Computed properties of CuBiTe2 (P-4m2)

The starting structure is that of FeSe (P4/nmm), with Se replaced by Te and Fe replaced by equal parts of Cu and Bi in one ordered arrangement.

We optimised the atoms and lattice with plane-wave PBE+D3(BJ) in VASP, keeping the symmetry.

Computing times, on virtual CPUs of a shared server
Method | k-points | One run
PBE+D3(BJ) (VASP) | 8×8×7 | not given
r2SCAN+D3(BJ) (GPAW) | 8×8×7 | 2.9 min on 4 CPUs
HSE06 (VASP) | 4×4×4 | not given
One run is the wall time to compute the 4-atom cell from scratch, at fixed geometry with those k-points, plus any analysis of its bands, orbitals and charges, which differs between methods.

A machine-learned potential finds that this structure, once disturbed, distorts and gains at least 179 meV per atom. The density of states is a broadened average over interpolated bands, and can be 20% or more from the value at the Fermi level itself.

data_CuBiTe2
_symmetry_space_group_name_H-M 'P-4m2'
_symmetry_Int_Tables_number 115
_cell_length_a 4.754
_cell_length_b 4.754
_cell_length_c 5.176
_cell_angle_alpha 90
_cell_angle_beta 90
_cell_angle_gamma 90
loop_
_atom_site_label
_atom_site_fract_x
_atom_site_fract_y
_atom_site_fract_z
Cu1 0.5 0.5 0
Te1 0.5 0 0.3325
Bi1 0 0 0

Method | Formation energy (eV/atom) | Volume per atom (Å³) | Density of states at E_F (states/eV per atom)
PBE+D3(BJ) | 0.179 | 29.25 | 0.08

It has no band gap in PBE+D3(BJ), and the states at the Fermi level are mainly Bi p and Te p.

In PBE+D3(BJ) it is unstable against its elements.